Relaxed structures: InSbS3

Biaxial strain was applied to InSbS3 in the (100) plane. Positive strain is tensile. Indices refer to the conventional cell of the ordered crystal (C2/m). The atoms and the rest of the lattice relaxed, so that the only stress is the imposed one.

InSbS3 (C2/m), relaxed in r2SCAN+D3(BJ) (our DFT code):
{"group": "C2/m", "cell": {"a": 18.934, "b": 3.983, "c": 6.464, "beta": 93.31}, "sites": [["In", "4i", 0.1053, 0, 0.0679], ["S", "4i", 0.0166, 0, 0.7561], ["S", "4i", 0.1682, 0.5, 0.9046], ["S", "4i", 0.1732, 0, 0.4184], ["Sb", "4i", 0.0957, 0.5, 0.5659]]}

InSbS3 (C2/m), relaxed in HSE06+D3(BJ) (our DFT code):
{"group": "C2/m", "cell": {"a": 18.431, "b": 3.923, "c": 6.405, "beta": 93.72}, "sites": [["In", "4i", 0.1078, 0, 0.0666], ["S", "4i", 0.0156, 0, 0.7561], ["S", "4i", 0.1709, 0.5, 0.9004], ["S", "4i", 0.1749, 0, 0.4219], ["Sb", "4i", 0.0945, 0.5, 0.5622]]}

InSbS3 (C2/m), relaxed in LDA (SIESTA):
{"group": "C2/m", "cell": {"a": 18.326, "b": 3.936, "c": 6.462, "beta": 94.04}, "sites": [["In", "4i", 0.1099, 0, 0.0611], ["S", "4i", 0.0144, 0, 0.7524], ["S", "4i", 0.1751, 0.5, 0.9001], ["S", "4i", 0.1791, 0, 0.4161], ["Sb", "4i", 0.0957, 0.5, 0.5565]]}

InSbS3 (C2/m), -1% biaxial strain in the (100) plane, relaxed in r2SCAN+D3(BJ) (our DFT code):
{"group": "C2/m", "cell": {"a": 19.086, "b": 3.944, "c": 6.399, "beta": 93.48}, "sites": [["In", "4i", 0.1051, 0, 0.0672], ["S", "4i", 0.0165, 0, 0.7551], ["S", "4i", 0.1685, 0.5, 0.9036], ["S", "4i", 0.1735, 0, 0.4184], ["Sb", "4i", 0.0956, 0.5, 0.5636]]}

InSbS3 (C2/m), -1% biaxial strain in the (100) plane, relaxed in rVV10 (our DFT code):
{"group": "C2/m", "cell": {"a": 19.162, "b": 4.003, "c": 6.537, "beta": 93.93}, "sites": [["In", "4i", 0.107, 0, 0.0639], ["S", "4i", 0.0161, 0, 0.754], ["S", "4i", 0.1722, 0.5, 0.9039], ["S", "4i", 0.1762, 0, 0.4154], ["Sb", "4i", 0.0979, 0.5, 0.5635]]}

InSbS3 (C2/m), -1% biaxial strain in the (100) plane, relaxed in HSE06+D3(BJ) (our DFT code):
{"group": "C2/m", "cell": {"a": 18.578, "b": 3.884, "c": 6.341, "beta": 93.95}, "sites": [["In", "4i", 0.1077, 0, 0.0659], ["S", "4i", 0.0156, 0, 0.7555], ["S", "4i", 0.1712, 0.5, 0.8991], ["S", "4i", 0.1752, 0, 0.4219], ["Sb", "4i", 0.0943, 0.5, 0.5601]]}

InSbS3 (C2/m), -1% biaxial strain in the (100) plane, relaxed in LDA (SIESTA):
{"group": "C2/m", "cell": {"a": 18.491, "b": 3.897, "c": 6.397, "beta": 94.25}, "sites": [["In", "4i", 0.1098, 0, 0.0603], ["S", "4i", 0.0144, 0, 0.7516], ["S", "4i", 0.1753, 0.5, 0.8988], ["S", "4i", 0.1792, 0, 0.416], ["Sb", "4i", 0.0955, 0.5, 0.5544]]}

InSbS3 (C2/m), -0.5% biaxial strain in the (100) plane, relaxed in r2SCAN+D3(BJ) (our DFT code):
{"group": "C2/m", "cell": {"a": 19.005, "b": 3.964, "c": 6.431, "beta": 93.4}, "sites": [["In", "4i", 0.1052, 0, 0.0676], ["S", "4i", 0.0166, 0, 0.7557], ["S", "4i", 0.1683, 0.5, 0.9041], ["S", "4i", 0.1734, 0, 0.4184], ["Sb", "4i", 0.0956, 0.5, 0.5647]]}

InSbS3 (C2/m), -0.5% biaxial strain in the (100) plane, relaxed in rVV10 (our DFT code):
{"group": "C2/m", "cell": {"a": 19.08, "b": 4.023, "c": 6.57, "beta": 93.79}, "sites": [["In", "4i", 0.1071, 0, 0.0645], ["S", "4i", 0.0161, 0, 0.7544], ["S", "4i", 0.1721, 0.5, 0.9046], ["S", "4i", 0.1761, 0, 0.4154], ["Sb", "4i", 0.098, 0.5, 0.5648]]}

InSbS3 (C2/m), -0.5% biaxial strain in the (100) plane, relaxed in HSE06+D3(BJ) (our DFT code):
{"group": "C2/m", "cell": {"a": 18.503, "b": 3.903, "c": 6.373, "beta": 93.83}, "sites": [["In", "4i", 0.1077, 0, 0.0662], ["S", "4i", 0.0156, 0, 0.7558], ["S", "4i", 0.171, 0.5, 0.8997], ["S", "4i", 0.175, 0, 0.4218], ["Sb", "4i", 0.0944, 0.5, 0.5611]]}

InSbS3 (C2/m), -0.5% biaxial strain in the (100) plane, relaxed in LDA (SIESTA):
{"group": "C2/m", "cell": {"a": 18.409, "b": 3.916, "c": 6.429, "beta": 94.15}, "sites": [["In", "4i", 0.1098, 0, 0.0607], ["S", "4i", 0.0144, 0, 0.752], ["S", "4i", 0.1752, 0.5, 0.8995], ["S", "4i", 0.1791, 0, 0.4161], ["Sb", "4i", 0.0956, 0.5, 0.5555]]}

InSbS3 (C2/m), +0.5% biaxial strain in the (100) plane, relaxed in r2SCAN+D3(BJ) (our DFT code):
{"group": "C2/m", "cell": {"a": 18.857, "b": 4.004, "c": 6.496, "beta": 93.24}, "sites": [["In", "4i", 0.1055, 0, 0.0684], ["S", "4i", 0.0168, 0, 0.7566], ["S", "4i", 0.1682, 0.5, 0.9054], ["S", "4i", 0.1731, 0, 0.4186], ["Sb", "4i", 0.0958, 0.5, 0.5672]]}

InSbS3 (C2/m), +0.5% biaxial strain in the (100) plane, relaxed in rVV10 (our DFT code):
{"group": "C2/m", "cell": {"a": 18.92, "b": 4.063, "c": 6.636, "beta": 93.53}, "sites": [["In", "4i", 0.1072, 0, 0.0658], ["S", "4i", 0.0163, 0, 0.7554], ["S", "4i", 0.1719, 0.5, 0.9061], ["S", "4i", 0.176, 0, 0.4156], ["Sb", "4i", 0.0983, 0.5, 0.5674]]}

InSbS3 (C2/m), +0.5% biaxial strain in the (100) plane, relaxed in HSE06+D3(BJ) (our DFT code):
{"group": "C2/m", "cell": {"a": 18.36, "b": 3.943, "c": 6.437, "beta": 93.62}, "sites": [["In", "4i", 0.1079, 0, 0.067], ["S", "4i", 0.0157, 0, 0.7565], ["S", "4i", 0.1707, 0.5, 0.901], ["S", "4i", 0.1748, 0, 0.4218], ["Sb", "4i", 0.0946, 0.5, 0.5634]]}

InSbS3 (C2/m), +0.5% biaxial strain in the (100) plane, relaxed in LDA (SIESTA):
{"group": "C2/m", "cell": {"a": 18.245, "b": 3.956, "c": 6.494, "beta": 93.93}, "sites": [["In", "4i", 0.11, 0, 0.0615], ["S", "4i", 0.0144, 0, 0.7527], ["S", "4i", 0.175, 0.5, 0.9005], ["S", "4i", 0.179, 0, 0.4161], ["Sb", "4i", 0.0957, 0.5, 0.5576]]}

InSbS3 (C2/m), +1% biaxial strain in the (100) plane, relaxed in r2SCAN+D3(BJ) (our DFT code):
{"group": "C2/m", "cell": {"a": 18.782, "b": 4.023, "c": 6.528, "beta": 93.17}, "sites": [["In", "4i", 0.1057, 0, 0.069], ["S", "4i", 0.0169, 0, 0.7572], ["S", "4i", 0.1681, 0.5, 0.9062], ["S", "4i", 0.173, 0, 0.4188], ["Sb", "4i", 0.0958, 0.5, 0.5686]]}

InSbS3 (C2/m), +1% biaxial strain in the (100) plane, relaxed in rVV10 (our DFT code):
{"group": "C2/m", "cell": {"a": 18.841, "b": 4.084, "c": 6.669, "beta": 93.42}, "sites": [["In", "4i", 0.1074, 0, 0.0665], ["S", "4i", 0.0164, 0, 0.7559], ["S", "4i", 0.1718, 0.5, 0.9069], ["S", "4i", 0.176, 0, 0.4158], ["Sb", "4i", 0.0984, 0.5, 0.5687]]}

InSbS3 (C2/m), +1% biaxial strain in the (100) plane, relaxed in HSE06+D3(BJ) (our DFT code):
{"group": "C2/m", "cell": {"a": 18.289, "b": 3.962, "c": 6.469, "beta": 93.52}, "sites": [["In", "4i", 0.108, 0, 0.0675], ["S", "4i", 0.0158, 0, 0.7569], ["S", "4i", 0.1706, 0.5, 0.9017], ["S", "4i", 0.1747, 0, 0.4219], ["Sb", "4i", 0.0947, 0.5, 0.5645]]}

InSbS3 (C2/m), +1% biaxial strain in the (100) plane, relaxed in LDA (SIESTA):
{"group": "C2/m", "cell": {"a": 18.164, "b": 3.975, "c": 6.526, "beta": 93.85}, "sites": [["In", "4i", 0.1102, 0, 0.0621], ["S", "4i", 0.0145, 0, 0.7532], ["S", "4i", 0.175, 0.5, 0.9013], ["S", "4i", 0.1789, 0, 0.4163], ["Sb", "4i", 0.0958, 0.5, 0.5588]]}

InSbS3 (C2/m), +1% biaxial strain in the (100) plane, other dimensions held, relaxed in r2SCAN+D3(BJ) (our DFT code):
{"group": "C2/m", "cell": {"a": 18.931, "b": 4.023, "c": 6.528, "beta": 93.35}, "sites": [["In", "4i", 0.105, 0, 0.0695], ["S", "4i", 0.0169, 0, 0.7573], ["S", "4i", 0.1672, 0.5, 0.9073], ["S", "4i", 0.1721, 0, 0.4196], ["Sb", "4i", 0.0955, 0.5, 0.5693]]}

InSbS3 (C2/m), +1% biaxial strain in the (100) plane, other dimensions held, relaxed in rVV10 (our DFT code):
{"group": "C2/m", "cell": {"a": 19.0, "b": 4.084, "c": 6.669, "beta": 93.7}, "sites": [["In", "4i", 0.1068, 0, 0.0672], ["S", "4i", 0.0165, 0, 0.7562], ["S", "4i", 0.171, 0.5, 0.9083], ["S", "4i", 0.175, 0, 0.417], ["Sb", "4i", 0.0981, 0.5, 0.5697]]}

InSbS3 (C2/m), +1% biaxial strain in the (100) plane, other dimensions held, relaxed in HSE06+D3(BJ) (our DFT code):
{"group": "C2/m", "cell": {"a": 18.433, "b": 3.962, "c": 6.469, "beta": 93.75}, "sites": [["In", "4i", 0.1074, 0, 0.0681], ["S", "4i", 0.0158, 0, 0.7571], ["S", "4i", 0.1698, 0.5, 0.903], ["S", "4i", 0.1738, 0, 0.4229], ["Sb", "4i", 0.0944, 0.5, 0.5654]]}

InSbS3 (C2/m), +1% biaxial strain in the (100) plane, other dimensions held, relaxed in LDA (SIESTA):
{"group": "C2/m", "cell": {"a": 18.327, "b": 3.975, "c": 6.526, "beta": 94.07}, "sites": [["In", "4i", 0.1095, 0, 0.0627], ["S", "4i", 0.0146, 0, 0.7533], ["S", "4i", 0.1741, 0.5, 0.9026], ["S", "4i", 0.178, 0, 0.4172], ["Sb", "4i", 0.0955, 0.5, 0.5596]]}
